Ag3In3BiSb (Pmm2)

Ag3In3BiSb was derived from Ag3In3SnSb (Pmm2; itself made from Ag3Sn by substitution) by replacing Sn by Bi.

PBEsol: plane-wave DFT (VASP), gave the structure
PET-OMAD-S: machine-learned potential, relaxed for itself

Computing times, on virtual CPUs of a shared Intel Xeon (Granite Rapids) server
Method | k-points | One run
PBEsol (VASP) | 8×6×5 | not given
r2SCAN (our DFT code) | 8×6×5 | 4.2 min on 2 CPUs
PET-OMAD-S | n/a | under 1 s on 1 CPU
One run is the wall time to compute the 8-atom cell from scratch, at fixed geometry with those k-points, plus any analysis of its bands, orbitals and charges, which differs between methods.

A machine-learned potential finds that this structure, once disturbed, distorts and gains at least 41 meV per atom. The density of states is a broadened average over interpolated bands, and can be 20% or more from the value at the Fermi level itself. A review of the runs doubts the density of states, as the k-mesh, or the interpolation on it, may be too coarse.

The crystal is orthorhombic (Pmm2). Its primitive cell in POSCAR format:
Ag3In3BiSb
1.0
0 4.4242 0
6.0132 0 0
0 0 -7.0629
Ag In Bi Sb
3 3 1 1
Direct
0.5 0 0.7225
0 0.2618 0.8334
0 0.7382 0.8334
0 0.5 0.3154
0.5 0.2433 0.1005
0.5 0.7567 0.1005
0 0 0.4435
0.5 0.5 0.651

Method | Formation energy (eV/atom) | Volume per atom (Å³) | Density of states at E_F (states/eV per atom)
PBEsol | 0.075 | 23.49 | 0.38
PET-OMAD-S | 0.071 | 23.35 | n/a

It has no band gap in PBEsol. With 11×8×7 k-points in place of 8×6×5, PBEsol gives a density of states at E_F of 0.42 states/eV per atom.

At 0 K, PET-OMAD-S finds almost no stiffness against one strain. In PBEsol it is unstable against its elements.